Relaxed structures: Nb5Pd4Au

Films of Nb5Pd4Au were cut with (110) or (101) faces. Each has the bulk's composition, and bare surfaces. Indices refer to the conventional cell of the ordered crystal (P4/mmm). On the tetragonal axes of the simpler crystal in which Pd and Au aren't told apart, (110) is of the type {110} and (101) is of the type {501}. The in-plane lattice was held at the bulk's, and all atoms relaxed.

Nb5Pd4Au (P4/mmm), relaxed in PBEsol:
{"group": "P4/mmm", "cell": {"a": 2.791, "c": 20.523}, "sites": [["Au", "1d", 0.5, 0.5, 0.5], ["Nb", "1a", 0, 0, 0], ["Nb", "2g", 0, 0, 0.1976], ["Nb", "2g", 0, 0, 0.3948], ["Pd", "2h", 0.5, 0.5, 0.099], ["Pd", "2h", 0.5, 0.5, 0.2966]]}

The (110) surface of Nb5Pd4Au (P4/mmm), 7.9 Å film, relaxed in r2SCAN:
40
Lattice="20.6896 0 0 0 3.9754 0 0 0 18.9202" pbc="T T F"
Au 10.345 0 6.43
Nb 8.168 1.988 6.534
Nb 12.521 1.988 6.534
Pd 2.059 0 6.581
Pd 6.152 0 6.581
Pd 14.538 0 6.581
Pd 18.631 0 6.581
Nb 0 1.988 6.6
Nb 4.111 1.988 6.61
Nb 16.578 1.988 6.61
Nb 8.216 0 8.426
Nb 12.474 0 8.426
Pd 2.055 1.988 8.445
Au 10.345 1.988 8.441
Pd 18.634 1.988 8.445
Nb 0 0 8.47
Nb 4.116 0 8.477
Nb 16.573 0 8.477
Pd 6.204 1.988 8.45
Pd 14.485 1.988 8.45
Nb 4.116 1.988 10.443
Nb 16.573 1.988 10.443
Pd 2.055 0 10.475
Pd 6.204 0 10.47
Au 10.345 0 10.479
Pd 14.485 0 10.47
Pd 18.634 0 10.475
Nb 0 1.988 10.451
Nb 8.216 1.988 10.495
Nb 12.474 1.988 10.495
Nb 0 0 12.32
Nb 4.111 0 12.31
Nb 16.578 0 12.31
Pd 2.059 1.988 12.339
Pd 6.152 1.988 12.339
Pd 14.538 1.988 12.339
Pd 18.631 1.988 12.339
Nb 8.168 0 12.387
Nb 12.521 0 12.387
Au 10.345 1.988 12.491

The (110) surface of Nb5Pd4Au (P4/mmm), 7.9 Å film, relaxed in PBEsol:
40
Lattice="20.5226 0 0 0 3.9468 0 0 0 18.9202" pbc="T T F"
Au 10.261 0 6.464
Nb 8.105 1.973 6.549
Nb 12.418 1.973 6.549
Pd 2.042 0 6.6
Pd 6.103 0 6.601
Pd 14.419 0 6.601
Pd 18.481 0 6.6
Nb 0 1.973 6.613
Nb 4.076 1.973 6.621
Nb 16.446 1.973 6.621
Nb 8.149 0 8.439
Nb 12.373 0 8.439
Au 10.261 1.973 8.45
Nb 0 0 8.481
Nb 4.083 0 8.487
Nb 16.44 0 8.487
Pd 2.04 1.973 8.453
Pd 6.15 1.973 8.457
Pd 14.372 1.973 8.457
Pd 18.483 1.973 8.453
Nb 0 1.973 10.44
Nb 4.083 1.973 10.434
Nb 16.44 1.973 10.434
Pd 2.04 0 10.468
Pd 6.15 0 10.463
Au 10.261 0 10.471
Pd 14.372 0 10.463
Pd 18.483 0 10.468
Nb 8.149 1.973 10.481
Nb 12.373 1.973 10.481
Nb 0 0 12.307
Nb 4.076 0 12.3
Nb 16.446 0 12.3
Pd 2.042 1.973 12.32
Pd 6.103 1.973 12.319
Pd 14.419 1.973 12.319
Pd 18.481 1.973 12.32
Nb 8.105 0 12.371
Nb 12.418 0 12.371
Au 10.261 1.973 12.456

The (101) surface of Nb5Pd4Au (P4/mmm), 11.1 Å film, relaxed in r2SCAN:
40
Lattice="20.8797 0 0 0 2.811 0 0 0 23.5141" pbc="T T F"
Nb 12.356 0 6.613
Pd 1.906 1.406 6.613
Pd 5.859 1.406 7.115
Nb 16.419 0 7.168
Au 10.026 1.406 7.471
Nb 20.626 0 7.732
Pd 14.221 1.406 8.043
Nb 3.703 0 8.234
Pd 18.343 1.406 8.546
Nb 7.729 0 8.637
Nb 11.958 0 9.208
Pd 1.512 1.406 9.316
Nb 16.073 0 9.776
Pd 5.573 1.406 9.835
Au 9.631 1.406 10.343
Nb 20.083 0 10.371
Pd 13.801 1.406 10.874
Nb 3.344 0 10.994
Nb 7.373 0 11.507
Pd 17.889 1.406 11.466
Nb 11.612 0 12.007
Pd 1.095 1.406 12.048
Nb 15.641 0 12.52
Pd 5.183 1.406 12.64
Nb 19.781 0 13.143
Au 9.353 1.406 13.171
Nb 2.911 0 13.738
Pd 13.411 1.406 13.679
Pd 17.473 1.406 14.198
Nb 7.026 0 14.307
Nb 11.255 0 14.877
Pd 0.641 1.406 14.968
Nb 15.281 0 15.28
Pd 4.763 1.406 15.471
Nb 19.238 0 15.782
Au 8.958 1.406 16.043
Nb 2.565 0 16.347
Pd 13.125 1.406 16.4
Nb 6.628 0 16.901
Pd 17.078 1.406 16.901

The (101) surface of Nb5Pd4Au (P4/mmm), 11.1 Å film, relaxed in PBEsol:
40
Lattice="20.7115 0 0 0 2.7908 0 0 0 23.5141" pbc="T T F"
Nb 12.268 0 6.647
Pd 1.894 1.395 6.648
Pd 5.81 1.395 7.148
Nb 16.293 0 7.192
Au 9.963 1.395 7.51
Nb 20.462 0 7.742
Pd 14.114 1.395 8.076
Nb 3.676 0 8.239
Nb 7.672 0 8.637
Pd 18.199 1.395 8.575
Nb 11.867 0 9.235
Pd 1.5 1.395 9.329
Nb 15.946 0 9.795
Pd 5.528 1.395 9.848
Nb 19.926 0 10.384
Au 9.545 1.395 10.353
Pd 13.695 1.395 10.885
Nb 3.312 0 11.002
Nb 7.308 0 11.516
Pd 17.748 1.395 11.469
Nb 11.524 0 11.998
Pd 1.083 1.395 12.045
Nb 15.519 0 12.513
Pd 5.136 1.395 12.629
Nb 19.617 0 13.13
Au 9.286 1.395 13.162
Nb 2.886 0 13.719
Pd 13.304 1.395 13.667
Pd 17.332 1.395 14.185
Nb 6.964 0 14.28
Nb 11.159 0 14.877
Pd 0.632 1.395 14.939
Nb 15.155 0 15.275
Pd 4.717 1.395 15.439
Nb 19.081 0 15.772
Au 8.868 1.395 16.004
Nb 2.538 0 16.322
Pd 13.021 1.395 16.366
Nb 6.563 0 16.867
Pd 16.937 1.395 16.866
